Relaxed structures: CdCoF4

In CdCoF4, the spins of the Co atoms were started parallel, alternating in sign from one plane of Co to the next, or absent. Indices refer to the conventional cell of the ordered crystal (Cmmm). On the tetragonal axes of the simpler crystal in which Co and Cd aren't told apart, (001) is of the type {001}, (010) is of the type {110} and (110) is of the type {100}. The atoms, the lattice and the sizes of the moments relaxed in each state.

CdCoF4 (Cmmm), spins ferromagnetic, relaxed in PBEsol (Quantum ESPRESSO):
{"group": "Cmmm", "cell": {"a": 6.921, "b": 6.946, "c": 3.317}, "sites": [["Cd", "2a", 0, 0, 0], ["Co", "2c", 0, 0.5, 0.5], ["F", "4h", 0.2145, 0, 0.5], ["F", "4i", 0, 0.3203, 0]]}

CdCoF4 (Cmmm), spins alternating (001) planes, relaxed in PBEsol (Quantum ESPRESSO):
{"group": "Cmmm", "cell": {"a": 6.92, "b": 6.934, "c": 3.321}, "sites": [["Cd", "2a", 0, 0, 0], ["Co", "2c", 0, 0.5, 0.5], ["F", "4h", 0.2143, 0, 0.5], ["F", "4i", 0, 0.321, 0]]}

CdCoF4 (Cmmm), spins alternating (010) planes, relaxed in PBEsol (Quantum ESPRESSO):
{"group": "Cmmm", "cell": {"a": 6.924, "b": 6.946, "c": 3.314}, "sites": [["Cd", "2a", 0, 0, 0], ["Co", "2c", 0, 0.5, 0.5], ["F", "4h", 0.2147, 0, 0.5], ["F", "4i", 0, 0.3202, 0]]}

CdCoF4 (started in Cmmm), spins alternating (110) planes, relaxed in PBEsol (Quantum ESPRESSO):
{"group": "P2/m", "cell": {"a": 4.904, "b": 3.315, "c": 9.806, "beta": 90.19}, "sites": [["Cd", "2m", 0, 0, 0.25], ["Co", "1e", 0.5, 0.5, 0], ["Co", "1h", 0.5, 0.5, 0.5], ["F", "2m", 0.3202, 0, 0.5899], ["F", "2m", 0.3203, 0, 0.0899], ["F", "2n", 0.2146, 0.5, 0.8573], ["F", "2n", 0.2147, 0.5, 0.3572]]}

CdCoF4 (Cmmm), no spin, relaxed in PBEsol (Quantum ESPRESSO):
{"group": "Cmmm", "cell": {"a": 6.79, "b": 6.81, "c": 3.285}, "sites": [["Cd", "2a", 0, 0, 0], ["Co", "2c", 0, 0.5, 0.5], ["F", "4h", 0.2224, 0, 0.5], ["F", "4i", 0, 0.328, 0]]}
